Relaxed structures: In5P4Sb

One point defect at a time was put into In5P4Sb: Sb-on-In antisite (site 4 of 5); In vacancy (site 5 of 5); Sb interstitial. The perfect cell has 30 atoms. Its lattice was held, and the atoms relaxed.

In5P4Sb (Cm), relaxed in r2SCAN:
{"group": "Cm", "cell": {"a": 14.14, "b": 4.268, "c": 10.45, "beta": 119.57}, "sites": [["In", "2a", 0.1156, 0.5, 0.4035], ["In", "2a", 0.1966, 0, 0.7947], ["In", "2a", 0.286, 0.5, 0.1753], ["In", "2a", 0.4047, 0, 0.6216], ["In", "2a", 0.4967, 0.5, 0.004], ["P", "2a", 0.0036, 0, 0.7626], ["P", "2a", 0.0954, 0.5, 0.1456], ["P", "2a", 0.2048, 0, 0.5541], ["P", "2a", 0.2948, 0.5, 0.9369], ["Sb", "2a", 0.4017, 0, 0.3516]]}

In5P4Sb (Cm), relaxed in PBEsol:
{"group": "Cm", "cell": {"a": 14.067, "b": 4.246, "c": 10.397, "beta": 119.56}, "sites": [["In", "2a", 0.1159, 0.5, 0.4035], ["In", "2a", 0.1964, 0, 0.7946], ["In", "2a", 0.2858, 0.5, 0.1748], ["In", "2a", 0.4047, 0, 0.622], ["In", "2a", 0.4968, 0.5, 0.0042], ["P", "2a", 0.0036, 0, 0.7627], ["P", "2a", 0.0954, 0.5, 0.1456], ["P", "2a", 0.2047, 0, 0.554], ["P", "2a", 0.2948, 0.5, 0.9366], ["Sb", "2a", 0.4019, 0, 0.3519]]}

In5P4Sb (Cm), relaxed in r2SCAN+D3(BJ):
{"group": "Cm", "cell": {"a": 14.074, "b": 4.248, "c": 10.401, "beta": 119.58}, "sites": [["In", "2a", 0.1157, 0.5, 0.4035], ["In", "2a", 0.1964, 0, 0.7945], ["In", "2a", 0.2859, 0.5, 0.1751], ["In", "2a", 0.4049, 0, 0.6219], ["In", "2a", 0.4966, 0.5, 0.0042], ["P", "2a", 0.0036, 0, 0.7628], ["P", "2a", 0.0953, 0.5, 0.1456], ["P", "2a", 0.2048, 0, 0.554], ["P", "2a", 0.2947, 0.5, 0.9366], ["Sb", "2a", 0.4018, 0, 0.3518]]}

A neutral Sb-on-In antisite (site 4 of 5) in In5P4Sb (Cm), 30-atom cell, relaxed in r2SCAN:
30
Lattice="-7.07 -6.4016 0.0057 -7.07 6.4016 0.0057 5.1492 0 -9.0933" pbc="T T T"
In 5.05 0 -9.071
In -1.949 -2.14 -9.042
In -1.949 2.14 -9.042
P -1.333 -4.286 -7.772
P -1.312 0 -7.754
P -1.333 4.286 -7.772
In -5.869 -2.127 -7.514
In 1.232 0 -7.501
In -5.869 2.127 -7.514
Sb -5.142 -4.25 -5.913
Sb -5.148 0 -5.867
Sb -5.142 4.25 -5.913
In -2.395 -4.237 -5.454
In -2.395 4.237 -5.454
In -2.369 0 -5.403
P -1.868 -2.138 -4.056
P -9.095 0 -4.131
P -1.868 2.138 -4.056
In -6.458 -4.322 -3.449
In -6.458 4.322 -3.449
Sb -6.537 0 -3.32
P -5.719 -2.31 -2.102
P -12.872 0 -2.136
P -5.719 2.31 -2.102
In -3.186 -2.176 -1.852
In -10.314 0 -1.866
In -3.186 2.176 -1.852
P -9.601 -2.1 -0.551
P -2.596 0 -0.591
P -9.601 2.1 -0.551

A neutral Sb-on-In antisite (site 4 of 5) in In5P4Sb (Cm), 30-atom cell, relaxed in PBEsol:
30
Lattice="-7.0334 -6.3691 0.0055 -7.0334 6.3691 0.0055 5.1223 0 -9.0477" pbc="T T T"
In -1.953 -2.126 -8.986
In 5.024 0 -9.021
In -1.953 2.126 -8.986
P -1.327 -4.262 -7.731
P -1.299 0 -7.716
P -1.327 4.262 -7.731
In -5.838 -2.129 -7.487
In 1.23 0 -7.46
In -5.838 2.129 -7.487
Sb -5.108 -4.229 -5.872
Sb -5.105 0 -5.879
Sb -5.108 4.229 -5.872
In -2.369 -4.218 -5.418
In -2.35 0 -5.385
In -2.369 4.218 -5.418
P -9.032 0 -4.089
P -1.863 -2.122 -4.037
P -1.863 2.122 -4.037
In -6.43 -4.297 -3.425
In -6.43 4.297 -3.425
Sb -6.479 0 -3.33
P -5.707 -2.28 -2.086
P -12.805 0 -2.121
P -5.707 2.28 -2.086
In -3.179 -2.153 -1.849
In -10.262 0 -1.846
In -3.179 2.153 -1.849
P -9.558 -2.101 -0.56
P -2.581 0 -0.586
P -9.558 2.101 -0.56

A neutral In vacancy (site 5 of 5) in In5P4Sb (Cm), 30-atom cell, relaxed in r2SCAN:
29
Lattice="-7.07 -6.4016 0.0057 -7.07 6.4016 0.0057 5.1492 0 -9.0933" pbc="T T T"
In 5.013 0.016 -9.076
In -2.057 2.118 -9.07
P -1.323 -4.258 -7.759
P -1.323 -0.01 -7.759
P -1.358 4.268 -7.777
In 1.235 -0.003 -7.646
In -5.835 2.137 -7.641
In -5.886 -2.134 -7.526
Sb -5.097 -4.276 -5.86
Sb -5.097 0.008 -5.86
Sb -5.151 4.268 -5.881
In -2.298 -4.197 -5.362
In -2.298 -0.071 -5.362
In -2.361 4.268 -5.407
P -1.874 2.132 -4.051
P -8.944 0.001 -4.045
P -1.957 -2.134 -3.895
In -6.454 -4.198 -3.354
In -6.454 -0.069 -3.354
In -6.546 4.268 -3.397
P -5.798 2.131 -2.155
P -5.633 -2.134 -2.098
P -12.868 0.003 -2.149
In -10.293 0.041 -1.828
In -3.223 2.093 -1.834
P -2.6 -0.094 -0.685
P -9.67 2.228 -0.679
P -9.656 -2.134 -0.561
In -7.113 -2.134 -0.023

A neutral In vacancy (site 5 of 5) in In5P4Sb (Cm), 30-atom cell, relaxed in PBEsol:
29
Lattice="-7.0334 -6.3691 0.0055 -7.0334 6.3691 0.0055 5.1223 0 -9.0477" pbc="T T T"
In 4.964 0.015 -9.034
In -2.069 2.108 -9.028
P -1.323 -4.238 -7.716
P -1.323 -0.008 -7.716
P -1.352 4.246 -7.739
In 1.233 -0.003 -7.645
In -5.801 2.126 -7.639
In -5.848 -2.123 -7.478
Sb -5.139 4.246 -5.853
Sb -5.063 -4.279 -5.83
Sb -5.063 0.033 -5.83
In -2.355 4.246 -5.38
In -2.271 -4.16 -5.314
In -2.271 -0.086 -5.314
P -8.892 0 -4.019
P -1.859 2.123 -4.025
P -2.004 -2.123 -3.794
In -6.536 4.246 -3.38
In -6.409 -4.169 -3.329
In -6.409 -0.077 -3.329
P -5.534 -2.123 -2.076
P -12.801 0.001 -2.135
P -5.768 2.122 -2.141
In -10.232 0.056 -1.804
In -3.198 2.067 -1.809
P -2.606 -0.174 -0.745
P -9.639 2.297 -0.739
P -9.598 -2.123 -0.56
In -7.063 -2.123 -0.031

A neutral Sb interstitial in In5P4Sb (Cm), 30-atom cell, relaxed in r2SCAN:
31
Lattice="-7.07 -6.4016 0.0057 -7.07 6.4016 0.0057 5.1492 0 -9.0933" pbc="T T T"
In -2.012 -2.085 -8.862
In -2.028 6.394 -8.897
In -2.122 2.16 -8.823
P -1.363 -4.262 -7.685
P -1.218 0.058 -7.691
In -5.914 2.333 -7.746
P -1.349 4.284 -7.605
In 1.313 0.179 -7.369
In -5.892 -2.25 -7.296
Sb -4.872 0.158 -6.343
Sb -5.253 4.294 -5.89
Sb -4.769 -4.213 -5.725
In -2.256 0.037 -5.381
In -2.541 4.185 -5.355
In -8.854 2.025 -5.163
P -6.155 1.416 -4.616
P -1.872 -2.061 -4.019
P -1.787 2.143 -4.021
P -9.296 -0.174 -3.868
In -6.373 -4.246 -3.455
In -6.496 4.569 -3.372
In -6.913 -0.428 -3.163
Sb -5.728 2.199 -2.092
P -5.871 -6.251 -1.973
P -5.786 -2.248 -1.957
In -3.22 -1.997 -1.877
In -2.959 2.179 -1.772
In -10.444 -0.021 -1.639
P -9.633 2.232 -0.696
P -2.553 0.03 -0.468
P -9.65 -2.103 -0.376

A neutral Sb interstitial in In5P4Sb (Cm), 30-atom cell, relaxed in PBEsol:
31
Lattice="-7.0334 -6.3691 0.0055 -7.0334 6.3691 0.0055 5.1223 0 -9.0477" pbc="T T T"
In -2.025 6.352 -8.853
In -2.012 -2.066 -8.822
In -2.149 2.122 -8.762
In -5.906 2.292 -7.732
P -1.381 -4.242 -7.647
P -1.207 0.051 -7.645
P -1.365 4.24 -7.578
In -5.891 -2.298 -7.256
In 1.311 0.172 -7.311
Sb -4.88 0.114 -6.306
Sb -5.255 4.235 -5.846
Sb -4.683 -4.204 -5.687
In -2.265 0.037 -5.355
In -2.544 4.164 -5.331
In -8.718 2.027 -5.12
P -6.048 1.534 -4.597
P -1.875 -2.045 -3.99
P -1.789 2.133 -4.006
P -9.213 -0.167 -3.871
In -6.343 -4.213 -3.466
In -6.478 4.571 -3.326
In -6.816 -0.394 -3.198
P -5.835 -6.188 -1.957
P -5.769 -2.237 -1.952
Sb -5.697 2.198 -2.049
In -3.224 -1.983 -1.864
In -2.933 2.172 -1.756
In -10.38 -0.033 -1.655
P -9.593 2.21 -0.712
P -2.55 0.026 -0.458
P -9.612 -2.088 -0.36

A neutral Sb interstitial in In5P4Sb (Cm), 30-atom cell, relaxed in r2SCAN+D3(BJ):
31
Lattice="-7.0369 -6.3717 0.0062 -7.0369 6.3717 0.0062 5.1258 0 -9.0503" pbc="T T T"
In -2.022 6.362 -8.851
In -2.006 -2.071 -8.816
In -2.122 2.151 -8.769
P -1.206 0.06 -7.655
In -5.893 2.328 -7.725
P -1.364 -4.241 -7.649
P -1.346 4.264 -7.564
In -5.869 -2.251 -7.258
In 1.313 0.185 -7.328
Sb -4.849 0.153 -6.333
Sb -5.236 4.271 -5.86
Sb -4.727 -4.19 -5.69
In -2.249 0.033 -5.359
In -2.536 4.164 -5.326
In -8.786 2.012 -5.133
P -6.108 1.418 -4.601
P -1.864 -2.054 -4.002
P -1.781 2.13 -4.005
P -9.251 -0.173 -3.849
In -6.343 -4.225 -3.443
In -6.466 4.546 -3.346
In -6.871 -0.42 -3.148
Sb -5.705 2.182 -2.066
P -5.845 -6.218 -1.958
P -5.761 -2.241 -1.944
In -3.212 -1.983 -1.875
In -2.946 2.169 -1.765
In -10.396 -0.022 -1.629
P -9.585 2.224 -0.705
P -2.544 0.028 -0.466
P -9.608 -2.094 -0.372
